Monoclinic Hf3ZrB4 from first principles

This crystal was modelled from HfB (Cmcm) by replacing 25% of the Hf by Zr in an ordered pattern.

How was it computed?
We optimised the atoms and lattice with plane-wave r2SCAN in our DFT code, keeping the symmetry. We then ran RPA@r2SCAN (VASP) on the result. For comparison we relaxed it with PBEsol (our DFT code).

Computing times, on virtual CPUs of a shared Intel Xeon server
Method | k-points | One run
r2SCAN (our DFT code) | 9×9×9 | 4.2 min on 1 CPU
PBEsol (our DFT code) | 9×9×9 | 2.8 min on 1 CPU
r2SCAN+SOC (our DFT code) | 9×9×9 | 3.4 min on 4 CPUs
RPA@r2SCAN (VASP) | n/a | not given
One run is the wall time to compute the 8-atom cell from scratch, at fixed geometry with those k-points, plus any analysis of its bands, orbitals and charges, which differs between methods. The RPA's time for a cell covers about twenty starts of its program, on the primitive cell and several k-meshes, which count as one run.

The RPA's numerical error is about 5 meV per atom in a crystal with a clear gap and 15 in one without, or at times three times that, so it doesn't resolve smaller differences. The density of states is a broadened average over interpolated bands, and can be 20% or more from the value at the Fermi level itself.

Where are the atoms?
The crystal is monoclinic (Cm). Its primitive cell in POSCAR format:
Hf3ZrB4
1.0
3.5198 0.0001 3.2321
-3.5198 -0.0001 3.2321
1.7597 -4.5969 0
B Zr Hf
4 1 3
Direct
0.348 0.902 0.1109
0.8461 0.4039 0.1127
0.6523 0.0976 0.8904
0.1524 0.5977 0.8904
0.1966 0.0534 0.7127
0.6962 0.5538 0.7159
0.8043 0.946 0.2834
0.304 0.4457 0.2834

What does the calculation predict?
Property | Method and value
Formation energy (eV/atom) | r2SCAN gives −0.763, PBEsol gives −0.755, RPA@r2SCAN gives −0.726
Volume per atom (Å³) | r2SCAN gives 13.07, PBEsol gives 12.80
Bulk modulus (GPa) | PBEsol gives 195
Density of states within 0.4 eV of E_F (states/eV per atom) | r2SCAN gives 0.51, PBEsol gives 0.57
Shear modulus (GPa) | PBEsol gives 156
Debye temperature from elasticity (K) | PBEsol gives 531

It has no band gap in r2SCAN, and the states at the Fermi level are mainly Hf d and Zr d.

What is known of its stability?
At 0 K, r2SCAN finds no imaginary vibration at the zone centre. Its r2SCAN energy of mixing from HfB and ZrB in the Cmcm structure is +3 meV/atom. In RPA@r2SCAN (VASP), at the r2SCAN geometry, this crystal's energy of mixing from HfB and ZrB in the Cmcm structure is −0.7 meV/atom. Between two structures, the frozen 4f shell of Hf can add up to 5 meV per atom for each 1% by which their volumes differ.